Computed properties of In7Sb2 (P-31m)

In7Sb2 was modelled from In7Sn2 (P-31m) by replacing Sn by Pb, then replacing Pb by Sb.

Structure relaxed by PBEsol in our DFT code. Relaxed separately: the hybrid HSE06 (our DFT code), the machine-learned potential PET-OMat-S and r2SCAN (our DFT code).

Computing times, on virtual CPUs of a shared AMD EPYC server
Method | k-points | One run
PBEsol (our DFT code) | 6×6×4 | 27 s on 1 CPU
r2SCAN (our DFT code) | 6×6×4 | 24 s on 1 CPU
MS-PBEl (VASP) | 6×6×4 | not given
HSE12s (our DFT code) | 6×6×4 | 40 s on 6 CPUs
HSE06 (our DFT code) | 6×6×4 | 40 s on 6 CPUs
PET-OMat-S | n/a | under 1 s on 1 CPU
One run is the wall time to compute the 9-atom cell from scratch, at fixed geometry with those k-points, plus any analysis of its bands, orbitals and charges, which differs between methods.

A machine-learned potential finds that this structure, once disturbed, distorts and gains at least 18 meV per atom. PBEsol: This metal's shear constants change too much with the k-mesh or smearing to give. HSE06 tends to make a metal's bands too wide and its moments too large, so a GGA is often nearer to measurement. The density of states is a broadened average over interpolated bands, and can be 20% or more from the value at the Fermi level itself.

Property | PBEsol | HSE06 | PET-OMat-S | r2SCAN
Formation energy (eV/atom) | 0.040 | 0.059 | 0.028 | 0.075
Volume per atom (Å³) | 26.01 | 27.02 | 27.95 | 26.91
Density of states at E_F (states/eV per atom) | 0.46 | 0.42 | n/a | 0.45
Highest phonon at Γ (cm⁻¹) | 99 | 97 | 84 | 94

It has no band gap in PBEsol, and the states at the Fermi level are mainly In p, Sb p and In s. It has none in HSE12s or HSE06 either.

At 0 K, PBEsol finds a vibration that is very soft or unstable, though PBEsol in the program VASP finds no imaginary vibration at the zone centre. In PBEsol it is unstable against its elements.

The crystal is trigonal, P-31m (No. 162), with a = 5.622 Å, c = 8.551 Å. Its sites are In 1a (0, 0, 0), 6k (0, 0.3349, 0.332); Sb 2c (1/3, 2/3, 0).